Relaxed structures: AgAu

A uniaxial stress strained AgAu along [100]. Positive strain is tensile. Indices refer to the conventional cell of the ordered crystal (P4/mmm). On the cubic axes of the simpler crystal in which Ag and Au aren't told apart, [100] is of the type <110>. The atoms and the rest of the lattice relaxed, so that the only stress is the imposed one.

AgAu (P4/mmm), relaxed in r2SCAN (VASP):
{"group": "P4/mmm", "cell": {"a": 2.885, "c": 4.179}, "sites": [["Ag", "1a", 0, 0, 0], ["Au", "1d", 0.5, 0.5, 0.5]]}

AgAu (P4/mmm), relaxed in PBEsol (GPAW):
{"group": "P4/mmm", "cell": {"a": 2.864, "c": 4.123}, "sites": [["Ag", "1a", 0, 0, 0], ["Au", "1d", 0.5, 0.5, 0.5]]}

AgAu (P4/mmm), relaxed in optB88-vdW (VASP):
{"group": "P4/mmm", "cell": {"a": 2.908, "c": 4.196}, "sites": [["Ag", "1a", 0, 0, 0], ["Au", "1d", 0.5, 0.5, 0.5]]}

AgAu (P4/mmm), -1% uniaxial strain along [100], relaxed in r2SCAN (VASP):
{"group": "Pmmm", "cell": {"a": 2.857, "b": 2.896, "c": 4.201}, "sites": [["Ag", "1a", 0, 0, 0], ["Au", "1h", 0.5, 0.5, 0.5]]}

AgAu (P4/mmm), -1% uniaxial strain along [100], relaxed in PBEsol (GPAW):
{"group": "Pmmm", "cell": {"a": 2.836, "b": 2.87, "c": 4.151}, "sites": [["Ag", "1a", 0, 0, 0], ["Au", "1h", 0.5, 0.5, 0.5]]}

AgAu (P4/mmm), -1% uniaxial strain along [100], relaxed in PBE (SIESTA):
{"group": "Pmmm", "cell": {"a": 2.898, "b": 2.925, "c": 4.235}, "sites": [["Ag", "1a", 0, 0, 0], ["Au", "1h", 0.5, 0.5, 0.5]]}

AgAu (P4/mmm), +1% uniaxial strain along [100], relaxed in r2SCAN (VASP):
{"group": "Pmmm", "cell": {"a": 2.881, "b": 2.914, "c": 4.152}, "sites": [["Ag", "1a", 0, 0, 0], ["Au", "1h", 0.5, 0.5, 0.5]]}

AgAu (P4/mmm), +1% uniaxial strain along [100], relaxed in PBEsol (GPAW):
{"group": "Pmmm", "cell": {"a": 2.86, "b": 2.893, "c": 4.094}, "sites": [["Ag", "1a", 0, 0, 0], ["Au", "1h", 0.5, 0.5, 0.5]]}

AgAu (P4/mmm), +1% uniaxial strain along [100], relaxed in PBE (SIESTA):
{"group": "Pmmm", "cell": {"a": 2.939, "b": 2.957, "c": 4.145}, "sites": [["Ag", "1a", 0, 0, 0], ["Au", "1h", 0.5, 0.5, 0.5]]}

AgAu (P4/mmm), +2% uniaxial strain along [100], relaxed in r2SCAN (VASP) (doubtful):
{"group": "Pmmm", "cell": {"a": 2.888, "b": 2.943, "c": 4.107}, "sites": [["Ag", "1a", 0, 0, 0], ["Au", "1h", 0.5, 0.5, 0.5]]}

AgAu (P4/mmm), +2% uniaxial strain along [100], relaxed in PBEsol (GPAW):
{"group": "Pmmm", "cell": {"a": 2.879, "b": 2.922, "c": 4.034}, "sites": [["Ag", "1a", 0, 0, 0], ["Au", "1h", 0.5, 0.5, 0.5]]}

AgAu (P4/mmm), +2% uniaxial strain along [100], relaxed in optB88-vdW (VASP):
{"group": "Pmmm", "cell": {"a": 2.921, "b": 2.966, "c": 4.108}, "sites": [["Ag", "1a", 0, 0, 0], ["Au", "1h", 0.5, 0.5, 0.5]]}

AgAu (P4/mmm), +2% uniaxial strain along [100], relaxed in PBE (SIESTA):
{"group": "Pmmm", "cell": {"a": 2.967, "b": 2.986, "c": 4.072}, "sites": [["Ag", "1a", 0, 0, 0], ["Au", "1h", 0.5, 0.5, 0.5]]}

AgAu (P4/mmm), +2% uniaxial strain along [100], other dimensions held, relaxed in r2SCAN (VASP):
{"group": "Pmmm", "cell": {"a": 2.885, "b": 2.943, "c": 4.18}, "sites": [["Ag", "1a", 0, 0, 0], ["Au", "1h", 0.5, 0.5, 0.5]]}

AgAu (P4/mmm), +2% uniaxial strain along [100], other dimensions held, relaxed in PBEsol (GPAW):
{"group": "Pmmm", "cell": {"a": 2.864, "b": 2.922, "c": 4.123}, "sites": [["Ag", "1a", 0, 0, 0], ["Au", "1h", 0.5, 0.5, 0.5]]}

AgAu (P4/mmm), +2% uniaxial strain along [100], other dimensions held, relaxed in PBE (SIESTA):
{"group": "Pmmm", "cell": {"a": 2.928, "b": 2.986, "c": 4.197}, "sites": [["Ag", "1a", 0, 0, 0], ["Au", "1h", 0.5, 0.5, 0.5]]}
